Computed properties of Y3TlZn2 (P-3m1)

Y3TlZn2 was built from YTl (Pm-3m) by replacing 66.7% of the Tl by Zn in an ordered pattern.

Method
VASP relaxed the cell in PBEsol, with PBE PAW potentials (Zn, Y_sv, Tl_d), a 450 eV cutoff, Gaussian smearing of 0.1 eV. A copy was also relaxed with the machine-learned potential PET-OMAD-S.

Computing times, on virtual CPUs of a shared Intel Xeon server
Method | k-points | One run
PBEsol (VASP) | 8×8×6 | 1.9 min on 1 CPU
PET-OMAD-S | n/a | under 1 s on 1 CPU
One run is the wall time to compute the 6-atom cell from scratch, at fixed geometry with those k-points, plus any analysis of its bands, orbitals and charges, which differs between methods.

The thermal expansion is from quasi-harmonic theory to first order, for the perfect crystal. Against 85 measured crystals, PBEsol's mean coefficient was typically 8% off in insulators and 12% in metals, mostly too low, and one time in ten a quarter off or more. The phonons were computed in supercells, with k-meshes of their own and a smearing of 0.3 eV. The learned potential's expansion is only a rough guide: typically 10% off PBEsol's, and at times a third or more. A metal's electrons add a small part, which the learned potential leaves out. The heat capacity is that of harmonic phonons and any free electrons at the static lattice, with the work of expansion. Against 97 measured crystals, PBEsol's heat capacity was typically 1.5% off, and one time in ten 5% or more.

Structure
The crystal is trigonal (P-3m1). Its primitive cell in extended XYZ format, in Å:
6
Lattice="3.5964 0 3.5964 0 3.5964 3.5964 -3.6182 -3.6182 3.6182" pbc="T T T"
Y -1.871 -1.871 5.467
Y 1.795 1.795 5.398
Y -1.755 -1.755 1.755
Zn -0.035 -0.035 0.035
Zn 0.027 0.027 3.569
Tl -0.015 -0.015 7.207

Properties
Method | Formation energy (eV/atom) | Volume per atom (Å³) | Mean linear thermal expansion coefficient at 300 K (10⁻⁶/K) | Heat capacity at constant pressure at 300 K (J/(K·mol of atoms))
PBEsol | −0.385 | 23.40 | 11.9 | 25.3
PET-OMAD-S | −0.400 | 23.36 | 13.6 | 24.8

It has no band gap in PBEsol, and the states at the Fermi level are mainly Y d.

Stability
At 0 K, PBEsol finds no imaginary vibration at the zone centre. Its PBEsol energy of mixing from YTl and YZn in the Pm-3m structure is +6 meV/atom.